Fe6C3N2 (R-3m)

This crystal was built from Al6C3N2 (R-3m) by replacing Al by Fe.

The DFT code relaxed the cell in r2SCAN, with the DFT code's soft PAW datasets, plane waves to 500 eV, Gaussian smearing of 0.1 eV. A copy was also relaxed with the hybrid HSE06 and PBEsol.

Computing times, on virtual CPUs of a shared AMD EPYC server
Method | k-points | One run
r2SCAN | 12×12×12 | 2 min on 1 CPU
PBEsol | 12×12×12 | 69 s on 1 CPU
r2SCAN (second run) | 12×12×12 | 74 s on 1 CPU
HSE06 | 11×11×11 | 59 s on 16 CPUs
PBEsol+DMFT (w2dynamics) | 12×12×12 | not given
One run is the wall time to compute the 11-atom cell from scratch, at fixed geometry with those k-points, plus any analysis of its bands, orbitals and charges, which differs between methods. DMFT's k-points and times are for primitive cells, which can have fewer atoms, and one run covers its bands and all the iterations of its loop.

The properties listed below are for a state with no moment on Fe. The formation energy's elemental references include diamond-cubic C. HSE06 tends to make a metal's bands too wide and its moments too large, so a GGA is often nearer to measurement. The density of states is a broadened average over interpolated bands, and can be 20% or more from the value at the Fermi level itself. A review of the runs doubts the volume per atom, bulk modulus, shear modulus, formation energy and density of states from r2SCAN, r2SCAN (second run) and HSE06, as a missing or small moment may come from starting with too little spin, or none.

Trigonal, R-3m (No. 166, hexagonal axes), with a = 3.170 Å, c = 34.289 Å
C 3a (0, 0, 0), 6c (0, 0, 0.1375)
N 6c (0, 0, 0.2580)
Fe 6c (0, 0, 0.0822), 6c (0, 0, 0.1940), 6c (0, 0, 0.3098)

Formation energy (eV/atom): r2SCAN gives 0.419, HSE06 gives 1.077, PBEsol gives 0.077
Volume per atom (Å³): r2SCAN gives 9.04, HSE06 gives 8.79, PBEsol gives 8.89
Bulk modulus (GPa): r2SCAN gives 252, PBEsol gives 290
Density of states within 0.4 eV of E_F (states/eV per atom): r2SCAN gives 0.81, HSE06 gives 0.26, PBEsol gives 0.80
Shear modulus (GPa): r2SCAN gives 58, PBEsol gives 76
Debye temperature from elasticity (K): r2SCAN gives 476, PBEsol gives 543

It has no band gap in r2SCAN, and the states at the Fermi level are mainly Fe d. It has none in HSE06 either. The machine-learned potential MACE-MPA-0 disagrees on the shear modulus, giving 17 GPa. Dynamical mean-field theory (PBEsol+DMFT in w2dynamics; U = 7.2 eV and J = 0.82 eV on Fe d; a static U of 6 eV on N p) describes the paramagnet at 600 K. Such results depend on U and J, and some true Mott insulators stay metals. The paramagnet is a Fermi liquid. It has a mass enhancement of 1.6 and no large unscreened d moment.

At 0 K, the machine-learned potential MACE-MPA-0 finds it unstable, with imaginary vibration in a supercell of 44 atoms (down to 73i cm⁻¹). In r2SCAN it is unstable against its elements.